Relaxed structures: Mn2Fe2Co

Films of Mn2Fe2Co with (10-11) faces were cut to different thicknesses. Each has the bulk's composition, and bare surfaces. Indices refer to the conventional cell of the ordered crystal (R-3m). The in-plane lattice was held at the bulk's, and all atoms relaxed.

Mn2Fe2Co (R-3m), relaxed in r2SCAN:
{"group": "R-3m", "cell": {"a": 2.426, "c": 29.83}, "sites": [["Co", "3a", 0, 0, 0], ["Fe", "6c", 0, 0, 0.4004], ["Mn", "6c", 0, 0, 0.2015]]}

The (10-11) surface of Mn2Fe2Co (R-3m), 6.3 Å film, spin-polarized, relaxed in PBEsol (doubtful):
15
Lattice="10.0122 0.0002 0 -0.2928 2.4035 0 0 0 18.8589" pbc="T T F"
Fe 7.61 2.147 6.498
Mn 3.881 0.473 6.932
Co 9.673 1.178 7.333
Mn 5.613 1.903 7.709
Fe 1.728 0.211 8.074
Fe 7.646 0.931 8.635
Mn 3.528 1.649 9.076
Co 9.427 2.368 9.429
Mn 5.606 0.683 9.783
Fe 1.488 1.401 10.224
Fe 7.405 2.122 10.785
Mn 3.521 0.429 11.15
Co 9.473 1.154 11.526
Mn 5.252 1.859 11.927
Fe 1.524 0.186 12.361

The (10-11) surface of Mn2Fe2Co (R-3m), 6.3 Å film, spin-polarized, relaxed in r2SCAN (doubtful):
15
Lattice="10.0414 0.0013 0 -0.2934 2.4082 0 0 0 18.8589" pbc="T T F"
Fe 7.67 2.156 6.079
Mn 3.436 0.419 6.428
Co 9.624 1.173 7.022
Mn 5.541 1.897 7.412
Fe 1.537 0.187 8.034
Fe 7.719 0.94 8.415
Mn 3.414 1.638 8.859
Co 9.454 2.374 9.429
Mn 5.747 0.7 10
Fe 1.442 1.398 10.444
Fe 7.624 2.151 10.825
Mn 3.62 0.441 11.447
Co 9.578 1.167 11.837
Mn 5.725 1.919 12.431
Fe 1.49 0.182 12.78

The (10-11) surface of Mn2Fe2Co (R-3m), 8.4 Å film, spin-polarized, relaxed in PBEsol (doubtful):
20
Lattice="10.0122 0.0002 0 -0.2928 2.4035 0 0 0 20.9508" pbc="T T F"
Fe 7.643 2.151 6.478
Mn 3.893 0.474 6.923
Co 9.698 1.182 7.329
Mn 5.656 1.909 7.667
Fe 1.723 0.21 8.136
Fe 7.683 0.936 8.612
Mn 3.485 1.644 9.005
Co 9.452 2.371 9.412
Mn 5.595 0.682 9.787
Fe 1.524 1.405 10.272
Fe 7.317 2.111 10.679
Mn 3.539 0.431 11.164
Co 9.401 1.145 11.538
Mn 5.356 1.872 11.945
Fe 1.45 0.177 12.339
Fe 7.411 0.903 12.814
Mn 3.185 1.608 13.284
Co 9.155 2.335 13.622
Mn 5.241 0.639 14.028
Fe 1.198 1.366 14.472
